Relaxed structures: ScGeSbTe4

In ScGeSbTe4, one Sb atom in 4 was replaced by Mg, Sn or Hg. All runs used one cell of 28 atoms, in which the atoms and the lattice relaxed.

Mg substituting for Sb in ScGeSbTe4 (R3m), 1 in 4, relaxed in r2SCAN+rVV10:
{"group": "R3m", "cell": {"a": 8.266, "c": 42.406}, "sites": [["Ge", "3a", 0, 0, 0.9282], ["Ge", "9b", 0.1674, 0.3349, 0.2613], ["Mg", "3a", 0, 0, 0.0803], ["Sb", "9b", 0.1688, 0.3376, 0.406], ["Sc", "3a", 0, 0, 0.5001], ["Sc", "9b", 0.167, 0.334, 0.8345], ["Te", "3a", 0, 0, 0.2063], ["Te", "3a", 0, 0, 0.3662], ["Te", "3a", 0, 0, 0.6288], ["Te", "3a", 0, 0, 0.7929], ["Te", "9b", 0.0001, 0.5, 0.6289], ["Te", "9b", 0.0018, 0.5009, 0.2058], ["Te", "9b", 0.0054, 0.5027, 0.7928], ["Te", "9b", 0.1734, 0.3468, 0.7033]]}

Mg substituting for Sb in ScGeSbTe4 (R3m), 1 in 4, relaxed in rVV10:
{"group": "R3m", "cell": {"a": 8.427, "c": 42.521}, "sites": [["Ge", "3a", 0, 0, 0.9293], ["Ge", "9b", 0.1679, 0.3357, 0.2625], ["Mg", "3a", 0, 0, 0.0785], ["Sb", "9b", 0.1686, 0.3372, 0.4049], ["Sc", "3a", 0, 0, 0.4998], ["Sc", "9b", 0.1671, 0.3341, 0.8345], ["Te", "3a", 0, 0, 0.2062], ["Te", "3a", 0, 0, 0.3646], ["Te", "3a", 0, 0, 0.6308], ["Te", "3a", 0, 0, 0.7932], ["Te", "9b", 0.0003, 0.5002, 0.6307], ["Te", "9b", 0.0024, 0.5012, 0.2055], ["Te", "9b", 0.0069, 0.5034, 0.7927], ["Te", "9b", 0.1739, 0.3478, 0.7017]]}

Sn substituting for Sb in ScGeSbTe4 (R3m), 1 in 4, relaxed in r2SCAN+rVV10:
{"group": "R3m", "cell": {"a": 8.305, "c": 42.314}, "sites": [["Ge", "3a", 0, 0, 0.9284], ["Ge", "9b", 0, 0.5, 0.9282], ["Sb", "9b", 0.1684, 0.3367, 0.4061], ["Sc", "3a", 0, 0, 0.5019], ["Sc", "9b", 0.167, 0.334, 0.8348], ["Sn", "3a", 0, 0, 0.0766], ["Te", "3a", 0, 0, 0.2065], ["Te", "3a", 0, 0, 0.3665], ["Te", "3a", 0, 0, 0.6286], ["Te", "3a", 0, 0, 0.7929], ["Te", "9b", 0.0009, 0.5005, 0.3669], ["Te", "9b", 0.1667, 0.3334, 0.9627], ["Te", "9b", 0.1675, 0.335, 0.54], ["Te", "9b", 0.1677, 0.3355, 0.1275]]}

Sn substituting for Sb in ScGeSbTe4 (R3m), 1 in 4, relaxed in rVV10:
{"group": "R3m", "cell": {"a": 8.474, "c": 42.456}, "sites": [["Ge", "3a", 0, 0, 0.9295], ["Ge", "9b", 0.1667, 0.3334, 0.2626], ["Sb", "9b", 0.1683, 0.3367, 0.4048], ["Sc", "3a", 0, 0, 0.5021], ["Sc", "9b", 0.167, 0.3341, 0.8348], ["Sn", "3a", 0, 0, 0.0755], ["Te", "3a", 0, 0, 0.2063], ["Te", "3a", 0, 0, 0.3648], ["Te", "3a", 0, 0, 0.6301], ["Te", "3a", 0, 0, 0.7933], ["Te", "9b", 0.0003, 0.5001, 0.3652], ["Te", "9b", 0.1667, 0.3334, 0.9644], ["Te", "9b", 0.1676, 0.3352, 0.5399], ["Te", "9b", 0.168, 0.3361, 0.1279]]}

Hg substituting for Sb in ScGeSbTe4 (R3m), 1 in 4, relaxed in r2SCAN+rVV10 (doubtful):
{"group": "R3m", "cell": {"a": 8.294, "c": 42.295}, "sites": [["Ge", "3a", 0, 0, 0.928], ["Ge", "9b", 0.0004, 0.5002, 0.928], ["Hg", "3a", 0, 0, 0.0691], ["Sb", "9b", 0.1684, 0.3367, 0.4078], ["Sc", "3a", 0, 0, 0.5006], ["Sc", "9b", 0.1674, 0.3348, 0.835], ["Te", "3a", 0, 0, 0.2071], ["Te", "3a", 0, 0, 0.3677], ["Te", "3a", 0, 0, 0.6284], ["Te", "3a", 0, 0, 0.7935], ["Te", "9b", 0.0001, 0.5001, 0.2066], ["Te", "9b", 0.0003, 0.5001, 0.6291], ["Te", "9b", 0.0041, 0.502, 0.7938], ["Te", "9b", 0.0115, 0.5058, 0.3682]]}

Hg substituting for Sb in ScGeSbTe4 (R3m), 1 in 4, relaxed in rVV10:
{"group": "R3m", "cell": {"a": 8.462, "c": 42.375}, "sites": [["Ge", "3a", 0, 0, 0.9291], ["Ge", "9b", 0.0005, 0.5003, 0.9293], ["Hg", "3a", 0, 0, 0.0691], ["Sb", "9b", 0.1685, 0.3369, 0.4062], ["Sc", "3a", 0, 0, 0.5005], ["Sc", "9b", 0.1673, 0.3347, 0.8351], ["Te", "3a", 0, 0, 0.207], ["Te", "3a", 0, 0, 0.3657], ["Te", "3a", 0, 0, 0.6303], ["Te", "3a", 0, 0, 0.7939], ["Te", "9b", 0.0002, 0.5001, 0.631], ["Te", "9b", 0.0003, 0.5001, 0.2065], ["Te", "9b", 0.0043, 0.5021, 0.794], ["Te", "9b", 0.01, 0.505, 0.3662]]}
